Relaxed structures: C22H24S2

Hydrostatic pressure was applied to C22H24S2. The atoms and the lattice relaxed at each pressure.

C22H24S2 (P-1), at 2 GPa, relaxed in HSE06+D3 (VASP):
{"group": "P-1", "cell": {"a": 4.28, "b": 7.61, "c": 12.259, "alpha": 89.6, "beta": 84.07, "gamma": 86.01}, "sites": [["C", "2i", 0.0077, 0.158, 0.6217], ["C", "2i", 0.0514, 0.4889, 0.7153], ["C", "2i", 0.1434, 0.6306, 0.2345], ["C", "2i", 0.1687, 0.7962, 0.2803], ["C", "2i", 0.1909, 0.0561, 0.1547], ["C", "2i", 0.2016, 0.2782, 0.5697], ["C", "2i", 0.207, 0.3106, 0.0232], ["C", "2i", 0.2258, 0.4454, 0.6158], ["C", "2i", 0.3746, 0.9255, 0.2222], ["C", "2i", 0.391, 0.1921, 0.0969], ["C", "2i", 0.4363, 0.5441, 0.5466], ["H", "2i", 0.0028, 0.8788, 0.792], ["H", "2i", 0.0055, 0.9713, 0.413], ["H", "2i", 0.0086, 0.3829, 0.0694], ["H", "2i", 0.0665, 0.617, 0.7512], ["H", "2i", 0.0785, 0.9847, 0.094], ["H", "2i", 0.1109, 0.2353, 0.9607], ["H", "2i", 0.2839, 0.5963, 0.1582], ["H", "2i", 0.3521, 0.4066, 0.9803], ["H", "2i", 0.4068, 0.8747, 0.9512], ["H", "2i", 0.4377, 0.1452, 0.8303], ["H", "2i", 0.4882, 0.2709, 0.158], ["H", "2i", 0.4892, 0.9971, 0.2819], ["S", "2i", 0.433, 0.2485, 0.4459]]}

C22H24S2 (P-1), at 2 GPa, relaxed in rVV10 (our DFT code):
{"group": "P-1", "cell": {"a": 4.22, "b": 7.593, "c": 12.286, "alpha": 90.32, "beta": 95.39, "gamma": 94.1}, "sites": [["C", "2i", 0.0022, 0.1571, 0.6214], ["C", "2i", 0.0468, 0.5071, 0.2841], ["C", "2i", 0.1517, 0.3734, 0.7664], ["C", "2i", 0.1798, 0.2056, 0.72], ["C", "2i", 0.1947, 0.7229, 0.4306], ["C", "2i", 0.195, 0.9447, 0.8455], ["C", "2i", 0.2047, 0.6879, 0.9762], ["C", "2i", 0.2219, 0.5532, 0.3842], ["C", "2i", 0.3872, 0.0762, 0.7787], ["C", "2i", 0.3964, 0.8076, 0.9032], ["C", "2i", 0.4351, 0.4554, 0.453], ["H", "2i", 0.0009, 0.1213, 0.2089], ["H", "2i", 0.006, 0.6133, 0.9289], ["H", "2i", 0.0162, 0.0258, 0.5867], ["H", "2i", 0.0652, 0.3775, 0.248], ["H", "2i", 0.0781, 0.0172, 0.9066], ["H", "2i", 0.1015, 0.7643, 0.0385], ["H", "2i", 0.2928, 0.4094, 0.8431], ["H", "2i", 0.3522, 0.5926, 0.0197], ["H", "2i", 0.3987, 0.1247, 0.0478], ["H", "2i", 0.424, 0.8519, 0.1676], ["H", "2i", 0.4926, 0.9971, 0.2807], ["H", "2i", 0.4979, 0.7277, 0.8416], ["S", "2i", 0.4305, 0.7557, 0.5562]]}

C22H24S2 (P-1), at 2 GPa, relaxed in r2SCAN+D3(BJ) (our DFT code):
{"group": "P-1", "cell": {"a": 4.212, "b": 7.597, "c": 12.204, "alpha": 89.94, "beta": 84.53, "gamma": 85.64}, "sites": [["C", "2i", 0.0009, 0.8405, 0.3786], ["C", "2i", 0.0478, 0.4919, 0.7162], ["C", "2i", 0.1497, 0.6269, 0.2333], ["C", "2i", 0.1775, 0.7929, 0.2797], ["C", "2i", 0.1903, 0.0543, 0.1554], ["C", "2i", 0.1958, 0.2787, 0.5694], ["C", "2i", 0.1994, 0.3118, 0.0256], ["C", "2i", 0.2225, 0.4469, 0.616], ["C", "2i", 0.3836, 0.9219, 0.2212], ["C", "2i", 0.3905, 0.1913, 0.0983], ["C", "2i", 0.4355, 0.5443, 0.5471], ["H", "2i", 0.0016, 0.3856, 0.0732], ["H", "2i", 0.0044, 0.8814, 0.7896], ["H", "2i", 0.0161, 0.9702, 0.4133], ["H", "2i", 0.0651, 0.6204, 0.752], ["H", "2i", 0.0738, 0.984, 0.0941], ["H", "2i", 0.0967, 0.2372, 0.9634], ["H", "2i", 0.2903, 0.5917, 0.1565], ["H", "2i", 0.3459, 0.4067, 0.9823], ["H", "2i", 0.4053, 0.8756, 0.9509], ["H", "2i", 0.4291, 0.1487, 0.8332], ["H", "2i", 0.4908, 0.2691, 0.1602], ["H", "2i", 0.4965, 0.0068, 0.7193], ["S", "2i", 0.4303, 0.2472, 0.4442]]}
